Relaxed structures: Ag2CdSnS2Se2

In Ag2CdSnS2Se2, a fraction x of the Ag atoms was replaced by Cu. Every composition used one cell of 8 atoms with 2 of these sites, and the atoms and the lattice relaxed.

Ag2CdSnS2Se2 (C2), relaxed in AM05 (VASP):
{"group": "C2", "cell": {"a": 13.297, "b": 5.848, "c": 5.875, "beta": 115.83}, "sites": [["Ag", "4c", 0.2498, 0.4984, 0.7196], ["Cd", "2a", 0, 0.4957, 0], ["S", "4c", 0.1208, 0.2437, 0.3779], ["Se", "4c", 0.1301, 0.7599, 0.8715], ["Sn", "2b", 0, 0.0083, 0.5]]}

Ag2CdSnS2Se2 (C2), relaxed in r2SCAN+D3(BJ) (our DFT code):
{"group": "C2", "cell": {"a": 13.423, "b": 5.812, "c": 5.839, "beta": 115.38}, "sites": [["Ag", "4c", 0.25, 0.4955, 0.714], ["Cd", "2a", 0, 0.5011, 0], ["S", "4c", 0.1169, 0.2427, 0.3731], ["Se", "4c", 0.1291, 0.7613, 0.8675], ["Sn", "2b", 0, 0.0077, 0.5]]}

Ag2CdSnS2Se2 (C2), relaxed in HISS (our DFT code):
{"group": "C2", "cell": {"a": 13.521, "b": 5.838, "c": 5.851, "beta": 115.31}, "sites": [["Ag", "4c", 0.2499, 0, 0.2785], ["Cd", "2a", 0, 0.4935, 0], ["S", "4c", 0.1154, 0.241, 0.3768], ["Se", "4c", 0.1245, 0.7622, 0.8639], ["Sn", "2b", 0, 0.0079, 0.5]]}

Ag2CdSnS2Se2 (C2), relaxed in HSE06 (VASP):
{"group": "C2", "cell": {"a": 13.541, "b": 5.87, "c": 5.889, "beta": 115.43}, "sites": [["Ag", "4c", 0.2498, 0.4992, 0.7204], ["Cd", "2a", 0, 0.495, 0], ["S", "4c", 0.1166, 0.2406, 0.3771], ["Se", "4c", 0.1258, 0.7625, 0.865], ["Sn", "2b", 0, 0.0081, 0.5]]}

CuAgCdSnS2Se2 (P1), relaxed in r2SCAN (our DFT code):
8
Lattice="6.3841 -2.8854 -0.1116 6.4144 2.9542 -0.0966 -2.5504 0.0003 5.2674" pbc="T T T"
Se 4.306 1.456 0.672
Cu 2.489 0.009 1.421
S 7.084 -1.57 1.807
Sn 5.111 -2.834 2.519
S 3.231 -1.36 3.067
Ag 7.76 0.039 3.633
Se 5.869 1.657 4.587
Cd 3.853 0.005 5.156

CuAgCdSnS2Se2 (P1), relaxed in PBEsol (our DFT code):
8
Lattice="6.3292 -2.866 -0.1126 6.3518 2.918 -0.101 -2.5299 0.0006 5.225" pbc="T T T"
Se 4.248 1.427 0.635
Cu 2.466 0.004 1.404
S 7.051 -1.542 1.793
Sn 5.066 -2.811 2.497
S 3.166 -1.348 3.047
Ag 7.686 0.026 3.605
Se 5.833 1.613 4.56
Cd 3.814 -0.005 5.112

CuAgCdSnS2Se2 (P1), relaxed in AM05 (VASP):
8
Lattice="6.359 -2.8772 -0.1089 6.3811 2.928 -0.0976 -2.5385 0.0006 5.2423" pbc="T T T"
Se 4.275 1.435 0.643
Cu 2.48 0.006 1.41
S 7.081 -1.551 1.81
Sn 5.092 -2.823 2.508
S 3.187 -1.361 3.055
Ag 7.719 0.029 3.628
Se 5.857 1.623 4.574
Cd 3.835 -0.01 5.131

CuAgCdSnS2Se2 (P1), relaxed in r2SCAN+D3(BJ) (our DFT code):
8
Lattice="6.3425 -2.8694 -0.1153 6.373 2.9387 -0.1002 -2.5373 0.0002 5.2394" pbc="T T T"
Se 4.271 1.451 0.662
Cu 2.473 0.007 1.41
S 7.038 -1.56 1.79
Sn 5.074 -2.818 2.504
S 3.205 -1.349 3.053
Ag 7.711 0.036 3.6
Se 5.835 1.643 4.561
Cd 3.823 0.011 5.128

CuAgCdSnS2Se2 (P1), relaxed in r2SCAN-L (VASP):
8
Lattice="6.4022 -2.8948 -0.1169 6.4361 2.9715 -0.0995 -2.5613 0.0009 5.2947" pbc="T T T"
Se 4.311 1.467 0.681
Cu 2.488 0.004 1.438
S 7.097 -1.575 1.803
Sn 5.124 -2.84 2.526
S 3.244 -1.364 3.084
Ag 7.789 0.036 3.637
Se 5.894 1.675 4.605
Cd 3.863 0.02 5.177

CuAgCdSnS2Se2 (P1), relaxed in HISS (our DFT code):
8
Lattice="6.418 -2.8786 -0.0803 6.4421 2.9332 -0.0689 -2.5388 -0.0003 5.2424" pbc="T T T"
Se 4.371 1.462 0.703
Cu 2.511 0.013 1.42
S 7.081 -1.569 1.842
Sn 5.15 -2.829 2.537
S 3.304 -1.383 3.087
Ag 7.809 0.037 3.674
Se 5.883 1.641 4.564
Cd 3.895 -0.015 5.161

CuAgCdSnS2Se2 (P1), relaxed in HSE06 (VASP):
8
Lattice="6.4388 -2.8952 -0.0891 6.4619 2.9476 -0.0779 -2.5538 0 5.2734" pbc="T T T"
Se 4.369 1.468 0.695
Cu 2.518 0.009 1.425
S 7.117 -1.579 1.845
Sn 5.164 -2.842 2.544
S 3.294 -1.391 3.096
Ag 7.827 0.031 3.681
Se 5.91 1.647 4.586
Cd 3.9 -0.009 5.184

Cu2CdSnS2Se2 (C2), relaxed in AM05 (VASP):
{"group": "C2", "cell": {"a": 12.484, "b": 5.676, "c": 5.698, "beta": 116.72}, "sites": [["Cd", "2a", 0, 0.4919, 0], ["Cu", "4c", 0.25, 0.999, 0.2785], ["S", "4c", 0.1389, 0.2462, 0.3943], ["Se", "4c", 0.1445, 0.7575, 0.8883], ["Sn", "2b", 0, 0.0104, 0.5]]}

Cu2CdSnS2Se2 (C2), relaxed in r2SCAN-L (VASP):
{"group": "C2", "cell": {"a": 12.56, "b": 5.74, "c": 5.757, "beta": 116.83}, "sites": [["Cd", "2a", 0, 0.4924, 0], ["Cu", "4c", 0.2499, 0.9988, 0.2808], ["S", "4c", 0.1372, 0.2444, 0.3945], ["Se", "4c", 0.1435, 0.7594, 0.8855], ["Sn", "2b", 0, 0.0102, 0.5]]}
